Relaxed structures: Ru4Rh3Co5

The amount of Pd in Ru4Rh3Co5 was varied, by putting it in place of one Ru atom (site 1 of 4) in cells of 36 and 12 atoms. In each cell the atoms and the lattice relaxed.

Pd substituting for Ru (site 1 of 4) in Ru4Rh3Co5 (P3m1), 8.33% Pd, spin-polarized, relaxed in r2SCAN:
{"group": "P31m", "cell": {"a": 4.586, "c": 25.038}, "sites": [["Co", "1a", 0, 0, 0.2076], ["Co", "1a", 0, 0, 0.5389], ["Co", "2b", "1/3", "2/3", 0.2079], ["Co", "2b", "1/3", "2/3", 0.5389], ["Co", "3c", 0, 0.3313, 0.7908], ["Co", "3c", 0, 0.3325, 0.464], ["Co", "3c", 0, 0.3421, 0.9549], ["Pd", "1a", 0, 0, 0.0365], ["Rh", "1a", 0, 0, 0.3809], ["Rh", "2b", "1/3", "2/3", 0.3814], ["Rh", "3c", 0, 0.3335, 0.2896], ["Rh", "3c", 0, 0.3335, 0.6233], ["Ru", "1a", 0, 0, 0.7099], ["Ru", "1a", 0, 0, 0.8741], ["Ru", "2b", "1/3", "2/3", 0.0408], ["Ru", "2b", "1/3", "2/3", 0.7105], ["Ru", "2b", "1/3", "2/3", 0.8734], ["Ru", "3c", 0, 0.3321, 0.1261]]}

Pd substituting for Ru (site 1 of 4) in Ru4Rh3Co5 (P3m1), 8.33% Pd, spin-polarized, relaxed in PBEsol:
{"group": "P31m", "cell": {"a": 4.556, "c": 24.631}, "sites": [["Co", "1a", 0, 0, 0.2069], ["Co", "1a", 0, 0, 0.5393], ["Co", "2b", "1/3", "2/3", 0.2071], ["Co", "2b", "1/3", "2/3", 0.5393], ["Co", "3c", 0, 0.3326, 0.7924], ["Co", "3c", 0, 0.3335, 0.4635], ["Co", "3c", 0, 0.3403, 0.9545], ["Pd", "1a", 0, 0, 0.0369], ["Rh", "1a", 0, 0, 0.3802], ["Rh", "2b", "1/3", "2/3", 0.3801], ["Rh", "3c", 0, 0.3333, 0.6235], ["Rh", "3c", 0, 0.3334, 0.2897], ["Ru", "1a", 0, 0, 0.7116], ["Ru", "1a", 0, 0, 0.8743], ["Ru", "2b", "1/3", "2/3", 0.0391], ["Ru", "2b", "1/3", "2/3", 0.7116], ["Ru", "2b", "1/3", "2/3", 0.8733], ["Ru", "3c", 0, 0.3335, 0.1262]]}

Pd substituting for Ru (site 1 of 4) in Ru4Rh3Co5 (P3m1), 8.33% Pd, spin-polarized, relaxed in HSE06 (doubtful):
{"group": "P31m", "cell": {"a": 4.648, "c": 25.345}, "sites": [["Co", "1a", 0, 0, 0.208], ["Co", "1a", 0, 0, 0.5396], ["Co", "2b", "1/3", "2/3", 0.2082], ["Co", "2b", "1/3", "2/3", 0.5398], ["Co", "3c", 0, 0.3275, 0.7901], ["Co", "3c", 0, 0.3336, 0.4633], ["Co", "3c", 0, 0.3427, 0.9546], ["Pd", "1a", 0, 0, 0.0355], ["Rh", "1a", 0, 0, 0.3799], ["Rh", "2b", "1/3", "2/3", 0.3799], ["Rh", "3c", 0, 0.3327, 0.2912], ["Rh", "3c", 0, 0.3332, 0.6252], ["Ru", "1a", 0, 0, 0.7079], ["Ru", "1a", 0, 0, 0.8736], ["Ru", "2b", "1/3", "2/3", 0.0445], ["Ru", "2b", "1/3", "2/3", 0.7087], ["Ru", "2b", "1/3", "2/3", 0.8719], ["Ru", "3c", 0, 0.3373, 0.1253]]}

Pd substituting for Ru (site 1 of 4) in Ru4Rh3Co5 (P3m1), 25% Pd, spin-polarized, relaxed in r2SCAN:
12
Lattice="2.6496 0 0 -1.3248 2.2946 0 0 0 25.1679" pbc="T T T"
Pd 1.325 0.765 0.961
Ru 0 0 3.271
Co 1.325 0.765 5.281
Rh 0 0 7.331
Rh 1.325 0.765 9.618
Co 0 0 11.689
Co 1.325 0.765 13.565
Rh 0 0 15.673
Ru 1.325 0.765 17.847
Co 0 0 19.858
Ru 1.325 0.765 21.936
Co 0 0 23.975

Pd substituting for Ru (site 1 of 4) in Ru4Rh3Co5 (P3m1), 25% Pd, spin-polarized, relaxed in PBEsol (doubtful):
12
Lattice="2.6324 0 0 -1.3162 2.2797 0 0 0 24.7903" pbc="T T T"
Pd 1.316 0.76 0.937
Ru 0 0 3.214
Co 1.316 0.76 5.175
Rh 0 0 7.215
Rh 1.316 0.76 9.45
Co 0 0 11.503
Co 1.316 0.76 13.374
Rh 0 0 15.45
Ru 1.316 0.76 17.615
Co 0 0 19.609
Ru 1.316 0.76 21.605
Co 0 0 23.594

Pd substituting for Ru (site 1 of 4) in Ru4Rh3Co5 (P3m1), 25% Pd, spin-polarized, relaxed in HSE06 (doubtful):
12
Lattice="2.6855 0 0 -1.3428 2.3257 0 0 0 25.6509" pbc="T T T"
Pd 1.343 0.775 0.997
Ru 0 0 3.315
Co 1.343 0.775 5.388
Rh 0 0 7.518
Rh 1.343 0.775 9.761
Co 0 0 11.867
Co 1.343 0.775 13.804
Rh 0 0 15.967
Ru 1.343 0.775 18.071
Co 0 0 20.314
Ru 1.343 0.775 22.407
Co 0 0 24.496
